Computed properties of TiGeSi4N8 (I-4)

This crystal was built from GeSi2N4 (I-42d; itself made from Si3N4 by substitution) by replacing 50% of the Ge by Hf in an ordered pattern, then replacing Hf by Ti.

Method
We optimised the atoms and lattice with plane-wave PBE in GPAW, keeping the symmetry. We then ran the hybrid PBE0 (VASP) on the result. For comparison we relaxed it with the machine-learned potential PET-OMat-S.

Computing times, on virtual CPUs of a shared server
Method | k-points | One run
PBE (GPAW) | 5×5×5 | 3.5 min on 2 CPUs
PBE0 (VASP) | 3×3×3 | not given
PET-OMat-S | n/a | under 1 s on 1 CPU
One run is the wall time to compute the 14-atom cell from scratch, at fixed geometry with those k-points, plus any analysis of its bands, orbitals and charges, which differs between methods.

Structure
Tetragonal, I-4 (No. 82), with a = 6.674 Å, c = 6.685 Å
N 8g (0.768, 0.037, 0.157), 8g (0.038, 0.265, 0.410)
Si 8g (0.249, 0.113, 0.375)
Ti 2c (0, 1/2, 1/4)
Ge 2a (0, 0, 0)

Ti has 4 N at 1.91 Å; Si has 4 N at 1.75 to 1.78 Å; Ge has 4 N at 1.89 Å.

Properties
Property | PBE | PBE0 | PET-OMat-S
Band gap (eV) | 2.59 | 4.71 | n/a
Formation energy (eV/atom) | −0.772 | n/a | −0.903
Volume per atom (Å³) | 10.63 | n/a | 10.58
Bulk modulus (GPa) | n/a | n/a | 219

In PBE the gap is nearly direct; the valence edge is mainly N p; the conduction edge is mainly Ti d. In Quantum ESPRESSO, PBE gives a formation energy of −0.840 eV/atom. The tight-binding model GFN1-xTB disagrees on the band gap, giving 1.36 eV.

Stability
At 0 K, PET-OMat-S finds no imaginary vibration at the zone centre.